Relaxed structures: LaF3

In LaF3, one F atom in 18 (next to 8 F and 4 La) was replaced by Se or Br. All runs used one cell of 24 atoms, in which the atoms and the lattice relaxed.

LaF3 (P-3c1), relaxed in HSE12s:
{"group": "P-3c1", "cell": {"a": 7.17, "c": 7.33}, "sites": [["F", "2a", 0, 0, 0.25], ["F", "4d", "1/3", "2/3", 0.1852], ["F", "12g", 0.0584, 0.3693, 0.9192], ["La", "6f", 0, 0.3425, 0.25]]}

Se substituting for F (next to 8 F and 4 La) in LaF3 (P-3c1), 1 in 18, spin-polarized, relaxed in HSE06:
24
Lattice="7.4181 -0.1807 -0.0321 -3.8627 6.3345 -0.0283 -0.0331 -0.0523 7.6475" pbc="T T T"
F 4.281 4.459 0.44
F 1.825 1.783 0.475
F 4.998 -0.012 0.726
F -0.113 4.142 1.632
La 2.289 3.949 1.743
La -1.478 6.122 1.741
F 3.571 1.897 2.302
F 3.524 6.035 2.267
La 5.966 1.643 2.362
F 0.914 2.233 3.108
F -2.287 4.082 3.098
F 1.009 6.066 3.331
F 2.199 0.098 4.311
F 2.652 3.935 4.278
F 6.004 1.737 4.686
F -0.074 4.214 4.971
La 1.316 2.135 5.495
La -2.571 4.381 5.494
F 3.673 1.978 5.84
La 1.022 6.123 5.785
F -0.023 0.011 5.855
F 1.861 4.109 6.879
F -1.141 5.838 6.883
Se -1.012 2.594 7.316

Se substituting for F (next to 8 F and 4 La) in LaF3 (P-3c1), 1 in 18, spin-polarized, relaxed in PBEsol:
24
Lattice="7.3524 -0.1816 -0.0421 -3.8307 6.2743 -0.0412 -0.0439 -0.0746 7.5585" pbc="T T T"
F 4.253 4.416 0.405
F 1.806 1.768 0.451
F 4.94 -0.046 0.728
F -0.145 4.047 1.581
La 2.264 3.912 1.713
La -1.467 6.066 1.711
F 3.488 5.97 2.233
La 5.914 1.63 2.306
F 3.534 1.878 2.281
F 0.919 2.192 3.049
F -2.289 4.046 3.043
F 0.979 5.978 3.254
F 2.605 3.905 4.221
F 2.196 0.085 4.261
F 5.949 1.717 4.621
F -0.086 4.15 4.886
La 1.299 2.096 5.429
La -2.557 4.32 5.427
La 1.008 6.047 5.699
F -0.028 0.002 5.796
F 3.638 1.949 5.772
F 1.842 4.053 6.795
F -1.142 5.774 6.793
Se -1.018 2.535 7.207

Se substituting for F (next to 8 F and 4 La) in LaF3 (P-3c1), 1 in 18, spin-polarized, relaxed in r2SCAN:
24
Lattice="7.393 -0.1604 -0.0422 -3.8328 6.3159 -0.0401 -0.0441 -0.0735 7.6202" pbc="T T T"
F 4.281 4.491 0.398
F 1.855 1.799 0.451
F 4.957 -0.023 0.727
F -0.126 4.089 1.633
La 2.294 3.97 1.736
La -1.439 6.125 1.731
La 5.958 1.674 2.331
F 3.564 1.911 2.327
F 3.533 6.039 2.265
F 0.95 2.193 3.073
F -2.315 4.087 3.063
F 1.007 6.024 3.261
F 2.242 0.084 4.312
F 2.614 3.961 4.272
F 5.968 1.744 4.652
F -0.086 4.164 4.905
La 1.316 2.107 5.476
La -2.569 4.343 5.476
La 1.015 6.082 5.717
F -0.033 0.005 5.824
F 3.665 1.975 5.82
F 1.854 4.094 6.847
F -1.133 5.812 6.843
Se -1.012 2.551 7.277

Se substituting for F (next to 8 F and 4 La) in LaF3 (P-3c1), 1 in 18, spin-polarized, relaxed in r2SCAN+rVV10:
24
Lattice="7.3527 -0.1489 -0.0514 -3.8026 6.2857 -0.0447 -0.0539 -0.085 7.5838" pbc="T T T"
F 1.861 1.799 0.438
F 4.263 4.492 0.38
F 4.928 -0.014 0.714
F -0.126 4.06 1.623
La 2.291 3.962 1.722
La -1.418 6.103 1.723
La 5.929 1.679 2.306
F 3.544 1.909 2.336
F 3.523 6.019 2.263
F 0.958 2.171 3.045
F -2.318 4.069 3.037
F 0.997 5.984 3.216
F 2.246 0.076 4.294
F 2.585 3.957 4.252
F 5.924 1.736 4.619
F -0.095 4.124 4.853
La 1.307 2.085 5.447
La -2.56 4.309 5.445
La 1.008 6.043 5.664
F -0.044 0 5.791
F 3.646 1.966 5.794
F 1.841 4.07 6.806
F -1.131 5.78 6.8
Se -1.009 2.525 7.239

Se substituting for F (next to 8 F and 4 La) in LaF3 (P-3c1), 1 in 18, spin-polarized, relaxed in HSE12s:
24
Lattice="7.3917 -0.1782 -0.035 -3.8474 6.3101 -0.0317 -0.0363 -0.0585 7.6176" pbc="T T T"
F 4.269 4.457 0.418
F 1.828 1.783 0.458
F 4.98 -0.03 0.731
F -0.121 4.114 1.644
La 2.278 3.935 1.73
La -1.475 6.099 1.731
F 3.556 1.887 2.289
F 3.509 6.01 2.25
La 5.944 1.64 2.352
F 0.919 2.206 3.085
F -2.295 4.069 3.079
F 1.004 6.044 3.314
F 2.195 0.091 4.295
F 2.632 3.922 4.259
F 5.986 1.735 4.668
F -0.078 4.188 4.948
La 1.312 2.121 5.471
La -2.566 4.359 5.473
F -0.023 0.011 5.827
F 3.662 1.969 5.812
La 1.018 6.095 5.756
F 1.856 4.091 6.847
F -1.134 5.816 6.851
Se -1.008 2.578 7.289

Br substituting for F (next to 8 F and 4 La) in LaF3 (P-3c1), 1 in 18, relaxed in HSE06:
24
Lattice="7.4504 -0.1631 -0.0386 -3.8666 6.2301 0.0105 -0.0398 -0.0109 7.7339" pbc="T T T"
F 4.376 4.214 0.439
F 1.81 1.846 0.551
F 4.828 0.009 0.838
F -0.11 4.022 1.82
La 2.317 3.96 1.788
La -1.423 6.055 1.751
F 3.555 6.058 1.99
La 6.018 1.736 2.367
F 3.61 1.917 2.356
F -2.339 4.24 3.156
F 0.867 2.103 3.286
F 1.304 5.886 3.425
F 2.732 3.745 4.358
F 2.537 0.191 4.458
F 5.598 1.918 4.609
F -0.089 4.086 5.137
F -0.008 0.06 5.582
La 1.411 2.119 5.607
La -2.578 4.284 5.608
La 4.821 -0.111 5.811
F 3.651 2.043 6.216
F 1.868 4.208 6.984
F -1.226 5.786 7.006
Br -1.002 2.298 7.326

Br substituting for F (next to 8 F and 4 La) in LaF3 (P-3c1), 1 in 18, relaxed in PBEsol:
24
Lattice="7.3807 -0.1499 -0.0491 -3.8208 6.1704 0.013 -0.0508 -0.0147 7.6445" pbc="T T T"
F 4.363 4.168 0.435
F 1.8 1.838 0.533
F 4.78 0.025 0.791
La 2.297 3.935 1.777
F -0.117 3.991 1.791
La -1.405 6.014 1.754
F 3.526 6.015 1.953
La 5.955 1.745 2.323
F 3.569 1.91 2.35
F -2.34 4.193 3.127
F 0.883 2.083 3.218
F 1.273 5.828 3.353
F 2.689 3.73 4.313
F 2.509 0.183 4.385
F 5.551 1.899 4.554
F -0.091 4.038 5.062
F -0.028 0.057 5.503
La 1.398 2.087 5.542
La -2.559 4.235 5.564
La 0.954 6.055 5.757
F 3.624 2.023 6.159
F 1.869 4.164 6.909
F -1.231 5.751 6.919
Br -0.982 2.272 7.239

Br substituting for F (next to 8 F and 4 La) in LaF3 (P-3c1), 1 in 18, relaxed in r2SCAN:
24
Lattice="7.4349 -0.1249 -0.0595 -3.8272 6.2036 0.0169 -0.0617 -0.0167 7.6896" pbc="T T T"
F 1.848 1.882 0.537
F 4.434 4.192 0.451
F 4.788 0.034 0.777
F -0.118 4.026 1.826
La 2.327 3.989 1.795
La -1.4 6.073 1.785
F 7.388 -0.115 1.906
La 5.997 1.802 2.332
F 3.604 1.947 2.38
F 0.902 2.078 3.229
F -2.374 4.236 3.165
F 1.305 5.875 3.354
F 2.697 3.761 4.346
F 2.556 0.199 4.392
F 5.576 1.929 4.574
F -0.091 4.054 5.095
F -0.036 0.053 5.477
La 1.42 2.086 5.577
La -2.588 4.243 5.623
La 0.971 6.088 5.776
F 3.658 2.04 6.201
F 1.923 4.206 6.938
F -1.268 5.815 6.941
Br -0.966 2.252 7.288

Br substituting for F (next to 8 F and 4 La) in LaF3 (P-3c1), 1 in 18, relaxed in r2SCAN+rVV10:
24
Lattice="7.3947 -0.0887 -0.0804 -3.7773 6.1514 0.0277 -0.0835 -0.0169 7.6439" pbc="T T T"
F 1.873 1.918 0.529
F 4.495 4.106 0.501
F 4.72 0.069 0.73
F 7.323 -0.059 1.794
F -0.119 4.009 1.817
La 2.33 3.997 1.792
La -1.382 6.059 1.801
La 5.943 1.863 2.286
F 3.572 1.966 2.405
F 0.895 2.04 3.19
F -2.382 4.235 3.192
F 1.317 5.85 3.301
F 2.577 0.219 4.346
F 2.66 3.748 4.325
F 5.525 1.944 4.529
F -0.093 4.015 5.078
F -0.053 0.049 5.364
La 1.422 2.054 5.539
La -2.59 4.185 5.638
La 0.984 6.046 5.727
F 3.647 2.031 6.19
F 1.994 4.211 6.89
F -1.317 5.811 6.892
Br -0.932 2.182 7.24

Br substituting for F (next to 8 F and 4 La) in LaF3 (P-3c1), 1 in 18, relaxed in HSE12s:
24
Lattice="7.4253 -0.1609 -0.0428 -3.8523 6.2081 0.0077 -0.0443 -0.0172 7.6963" pbc="T T T"
F 4.369 4.219 0.424
F 1.806 1.841 0.534
F 4.82 -0.002 0.822
La -1.425 6.033 1.743
La 2.304 3.946 1.786
F -0.116 4.01 1.822
F 3.545 6.034 1.986
F 3.596 1.905 2.336
La 5.998 1.73 2.355
F -2.346 4.209 3.133
F 0.88 2.095 3.254
F 1.294 5.864 3.398
F 2.715 3.735 4.334
F 2.514 0.175 4.428
F 5.582 1.908 4.59
F -0.09 4.063 5.109
F -0.022 0.06 5.554
La 1.404 2.104 5.584
La -2.573 4.267 5.581
La 4.808 -0.117 5.787
F 3.641 2.03 6.174
F 1.868 4.181 6.945
F -1.225 5.774 6.961
Br -1.001 2.296 7.295
